Relaxed structures: K2PtCl4

One point defect at a time was put into K2PtCl4: K vacancy; Pt vacancy. The perfect cell has 28 atoms. Its lattice was held, and the atoms relaxed.

A neutral Pt vacancy in K2PtCl4 (P4/mmm), 28-atom cell, spin-polarized, relaxed in r2SCAN (our DFT code):
{"group": "I4/mmm", "cell": {"a": 9.945, "c": 16.505}, "sites": [["Cl", "8i", 0, 0.2638, 0], ["Cl", "8j", 0, 0.2295, 0.5], ["Cl", "16n", 0, 0.2313, 0.2634], ["K", "16m", 0.2338, 0.2338, 0.1195], ["Pt", "2b", 0, 0, 0.5], ["Pt", "4e", 0, 0, 0.265]]}

A neutral Pt vacancy in K2PtCl4 (P4/mmm), 28-atom cell, spin-polarized, relaxed in PBEsol (VASP):
{"group": "I4/mmm", "cell": {"a": 9.822, "c": 16.55}, "sites": [["Cl", "8i", 0, 0.2677, 0], ["Cl", "8j", 0, 0.231, 0.5], ["Cl", "16n", 0, 0.2323, 0.2633], ["K", "16m", 0.2334, 0.2334, 0.1193], ["Pt", "2b", 0, 0, 0.5], ["Pt", "4e", 0, 0, 0.2649]]}
